Monoclinic CaMg7SeSTe6 from first principles

CaMg7SeSTe6 was built from Mg4STe3 (Pmn21) by replacing 50% of the S by Se in an ordered pattern, then replacing 12.5% of the Mg by Ca in an ordered pattern.

The geometry is from r2SCAN (our DFT code, 500 eV cutoff) under symmetry constraints. Single-point runs followed with TASK (VASP). Values from PBEsol (our DFT code) follow a separate relaxation.

Computing times, on virtual CPUs of a shared AMD EPYC server
Method | k-points | One run
r2SCAN (our DFT code) | 3×4×4 | 2 min on 2 CPUs
PBEsol (our DFT code) | 3×4×4 | 2 min on 1 CPU
TASK (VASP) | 3×4×4 | not given
HSE06 (VASP) | 2×2×2 | not given
DD-RSH-CAM (VASP) | 2×2×2 | not given
One run is the wall time to compute the 16-atom cell from scratch, at fixed geometry with those k-points, plus any analysis of its bands, orbitals and charges, which differs between methods. One run of DD-RSH-CAM (VASP) leaves out the run for its permittivity.

Spin-orbit coupling is left out of the properties listed below, though the crystal holds Te. The formation energy's elemental references include the S8 molecule. TASK is a meta-GGA for band gaps, whose exchange depends strongly on the kinetic energy density, with LDA correlation.

data_CaMg7SeSTe6
_symmetry_space_group_name_H-M 'Pm'
_symmetry_Int_Tables_number 6
_cell_length_a 7.237
_cell_length_b 9.039
_cell_length_c 7.892
_cell_angle_alpha 90
_cell_angle_beta 90.54
_cell_angle_gamma 90
loop_
_atom_site_label
_atom_site_fract_x
_atom_site_fract_y
_atom_site_fract_z
Ca1 0.0098 0 0.1391
Mg1 0.5006 0.5 0.8677
Mg2 0.4729 0 0.817
Mg3 0.9508 0.5 0.1738
Mg4 0.9993 0.2464 0.6738
Mg5 0.4999 0.274 0.3244
Se1 0.1178 0 0.7977
S1 0.6091 0.5 0.1699
Te1 0.583 0 0.161
Te2 0.1121 0.5 0.8538
Te3 0.1148 0.2674 0.343
Te4 0.6128 0.2572 0.6689

At 0 K, r2SCAN finds no imaginary vibration at the zone centre.

Property | r2SCAN | PBEsol | TASK
Band gap (eV) | 2.90 | 2.23 | 4.41
Formation energy (eV/atom) | −1.238 | −0.999 | n/a
Volume per atom (Å³) | 32.27 | 31.80 | n/a
Mean static permittivity | 7.4 | 8.0 | n/a
Bulk modulus (GPa) | n/a | 38 | n/a
Harmonic-mean electron mass (m_e) | 0.230 | 0.198 | 0.297

In r2SCAN the gap is nearly direct; the valence edge is mainly Te p; the conduction edge is mainly Mg s and Te s.